Crystal record: LiNiOS (P3m1)

LiNiOS was derived from LiVOS (P3m1; itself made from LiVS2 by substitution) by replacing V by Ni.

The DFT code relaxed the cell in PBEsol, with the DFT code's soft PAW datasets, plane waves to 420 eV, Gaussian smearing of 0.1 eV.

Computing times, on virtual CPUs of a shared Intel Xeon (Granite Rapids) server
Method | k-points | One run
PBEsol | 15×15×6 | 30 s on 1 CPU
r2SCAN | 15×15×6 | 36 s on 1 CPU
One run is the wall time to compute the 4-atom cell from scratch, at fixed geometry with those k-points, plus any analysis of its bands, orbitals and charges, which differs between methods.

The density of states is a broadened average over interpolated bands, and can be 20% or more from the value at the Fermi level itself. The properties listed below are for a state with no moment on Ni. The formation energy's elemental references include the S8 molecule. The Fermi velocity is from interpolated bands, which at times puts it 10 to 20% too low.

Property | PBEsol
Formation energy (eV/atom) | −0.921
Volume per atom (Å³) | 11.08
Density of states at E_F (states/eV per atom) | 0.52
Mean Fermi velocity (10⁵ m/s) | 3.1

It has no band gap in PBEsol. The machine-learned potential PET-OMat-S has no result, as it relaxes the crystal to another structure.

The crystal is trigonal (P3m1). Its primitive cell in POSCAR format:
LiNiOS
1.0
3.005 0 0
-1.5025 2.6024 0
0 0 5.6665
Li O S Ni
1 1 1 1
Direct
0 0 0.4359
0.6667 0.3333 0.2317
0.3333 0.6667 0.801
0 0 0.0313